Relaxed structures: HfGeSi4N8

One point defect at a time was put into HfGeSi4N8: N vacancy (site 8 of 8); Si vacancy (site 2 of 4); Ge-on-Si antisite (site 2 of 4). The perfect cell has 42 atoms. Its lattice was held, and the atoms relaxed.

A neutral N vacancy (site 8 of 8) in HfGeSi4N8 (Pm), 42-atom cell, relaxed in PBEsol:
41
Lattice="-7.8552 0 0.1206 -3.8207 0 -6.8908 0 -9.028 0" pbc="T T T"
Hf -6.434 -7.615 -5.707
Hf -6.449 -4.514 -5.714
Hf -6.434 -1.413 -5.707
Si -9.467 -7.523 -5.136
Si -9.473 -4.514 -5.141
Si -9.467 -1.505 -5.136
N -10.33 -6.025 -4.774
N -10.33 -3.004 -4.774
N -10.318 0 -4.752
N -4.794 -7.538 -4.518
N -4.78 -4.514 -4.531
N -4.794 -1.49 -4.518
N -7.927 -7.501 -4.355
N -7.927 -1.527 -4.355
N -7.959 -4.514 -4.345
Si -4.036 -6.018 -4.077
Si -4.036 -3.011 -4.077
Si -4.012 0 -4.024
Si -7.653 -4.514 -2.654
Si -7.652 -7.52 -2.642
Si -7.652 -1.508 -2.642
N -3.852 -6.02 -2.343
N -3.852 -3.008 -2.343
N -3.832 0 -2.276
N -6.834 0 -2.162
N -1.392 -7.543 -2.057
N -6.828 -6.018 -2.148
N -1.404 -4.514 -2.09
N -6.828 -3.01 -2.148
N -1.392 -1.485 -2.057
Si -2.237 -6.026 -1.704
Si -2.237 -3.002 -1.704
Si -2.25 0 -1.513
Ge -5.255 -6.021 -1.115
Ge -5.255 -3.007 -1.115
Ge -5.285 0 -1.112
N -5.201 -7.537 0.011
N -2.504 -6.07 -0.027
N -5.222 -4.514 0.001
N -2.504 -2.958 -0.027
N -5.201 -1.491 0.011

A neutral Si vacancy (site 2 of 4) in HfGeSi4N8 (Pm), 42-atom cell, spin-polarized, relaxed in PBEsol:
41
Lattice="-7.8552 0 0.1206 -3.8207 0 -6.8908 0 -9.028 0" pbc="T T T"
Hf -6.431 -4.525 -5.715
Hf -6.431 -1.494 -5.715
Hf -6.507 -7.523 -5.525
Si -9.656 -7.523 -5.217
Si -9.493 -4.518 -5.161
Si -9.493 -1.501 -5.161
N -10.42 -5.989 -4.826
N -10.33 -3.009 -4.756
N -10.42 -0.03 -4.826
N -4.816 -4.503 -4.468
N -4.816 -1.516 -4.468
N -4.799 -7.523 -4.416
N -7.959 -4.584 -4.363
N -7.959 -1.434 -4.363
N -8.185 -7.523 -4.315
Si -4.055 -6.004 -4.003
Si -4.036 -3.009 -4.035
Si -4.055 -0.015 -4.003
Si -7.628 -4.528 -2.648
Si -7.628 -1.49 -2.648
N -1.462 -7.523 -2.254
N -3.794 -5.995 -2.276
N -3.837 -3.009 -2.304
N -3.794 -0.024 -2.276
N -6.692 -5.847 -2.172
N -6.838 -3.009 -2.189
N -6.692 -0.171 -2.172
N -1.387 -4.511 -2.107
N -1.387 -1.508 -2.107
Si -2.165 -9.02 -1.681
Si -2.165 -6.027 -1.681
Si -2.208 -3.009 -1.71
Ge -5.263 -6 -1.114
Ge -5.293 -3.009 -1.126
Ge -5.263 -0.019 -1.114
N -2.37 -8.944 0.034
N -5.271 -7.523 -0.015
N -2.37 -6.102 0.034
N -5.15 -4.492 0.025
N -2.412 -3.009 -0.024
N -5.15 -1.526 0.025

A neutral Ge-on-Si antisite (site 2 of 4) in HfGeSi4N8 (Pm), 42-atom cell, relaxed in PBEsol:
42
Lattice="-7.8552 0 0.1206 -3.8207 0 -6.8908 0 -9.028 0" pbc="T T T"
Hf -6.359 -7.523 -5.708
Hf -6.433 -4.516 -5.664
Hf -6.433 -1.503 -5.664
Si -9.502 -7.523 -5.185
Si -9.487 -4.512 -5.133
Si -9.487 -1.507 -5.133
N -10.337 -9.027 -4.762
N -10.337 -6.02 -4.762
N -10.34 -3.009 -4.756
N -7.94 -7.523 -4.475
N -4.771 -7.523 -4.453
N -4.788 -4.512 -4.472
N -4.788 -1.506 -4.472
N -7.966 -4.504 -4.34
N -7.966 -1.514 -4.34
Si -4.021 -6.011 -4.027
Si -4.028 -3.009 -4.029
Si -4.021 -0.008 -4.027
Ge -7.612 -7.523 -2.68
Si -7.651 -4.488 -2.65
Si -7.651 -1.531 -2.65
N -3.847 -6.007 -2.297
N -3.852 -3.009 -2.293
N -3.847 -0.012 -2.297
N -6.79 -5.938 -2.158
N -6.79 -0.081 -2.158
N -1.456 -7.523 -2.119
N -1.404 -4.505 -2.106
N -6.827 -3.009 -2.147
N -1.404 -1.513 -2.106
Si -2.232 -6.005 -1.704
Si -2.233 -3.009 -1.685
Si -2.232 -0.013 -1.704
Ge -5.261 -6 -1.102
Ge -5.272 -3.009 -1.098
Ge -5.261 -0.019 -1.102
N -5.309 -7.523 -0.038
N -2.448 -6.002 -0.022
N -5.227 -4.507 0.018
N -2.45 -3.009 0.003
N -5.227 -1.512 0.018
N -2.448 -0.016 -0.022
